Relaxed structures: Sb2Se3

Sheets with different numbers of (100) layers were taken from layered Sb2Se3, stacked as in the bulk. Each sheet stands free in vacuum, and its atoms and in-plane lattice relaxed.

Sb2Se3 (Pnma), relaxed in optB88-vdW (CP2K):
{"group": "Pnma", "cell": {"a": 12.297, "b": 4.088, "c": 11.651}, "sites": [["Sb", "4c", 0.0269, 0.25, 0.3318], ["Sb", "4c", 0.1439, 0.75, 0.0418], ["Se", "4c", 0.0542, 0.25, 0.8668], ["Se", "4c", 0.1283, 0.75, 0.4491], ["Se", "4c", 0.2117, 0.25, 0.1964]]}

A sheet of Sb2Se3 (Pnma), 1 layer, relaxed in optB88-vdW (CP2K):
10
Lattice="10.0236 0 0 0 4.0709 0 0 0 18.1067" pbc="T T F"
Se 8.349 3.053 5.861
Sb 9.776 1.018 7.071
Se 4.725 1.018 7.284
Sb 6.451 3.053 8.246
Se 1.636 3.053 8.752
Se 8.387 1.018 9.354
Sb 3.573 1.018 9.861
Se 5.298 3.053 10.823
Sb 0.247 3.053 11.036
Se 1.675 1.018 12.245

A sheet of Sb2Se3 (Pnma), 2 layers, relaxed in optB88-vdW (CP2K):
20
Lattice="11.4528 0 0 0 4.0636 0 0 0 24.055" pbc="T T F"
Se 9.29 3.048 6.188
Se 6.206 1.016 7.098
Sb 10.948 1.016 7.15
Se 1.623 3.048 8.33
Sb 7.484 3.048 8.398
Sb 3.777 1.016 9.302
Se 9.914 1.016 9.575
Se 5.263 3.048 10.485
Sb 0.465 3.048 10.726
Se 2.295 1.016 11.592
Se 8.021 3.048 12.463
Sb 6.191 1.016 13.329
Se 10.989 1.016 13.57
Se 4.187 3.048 14.479
Sb 9.503 3.048 14.753
Sb 1.758 1.016 15.657
Se 7.349 1.016 15.725
Sb 5.222 3.048 16.905
Se 0.48 3.048 16.957
Se 3.564 1.016 17.867
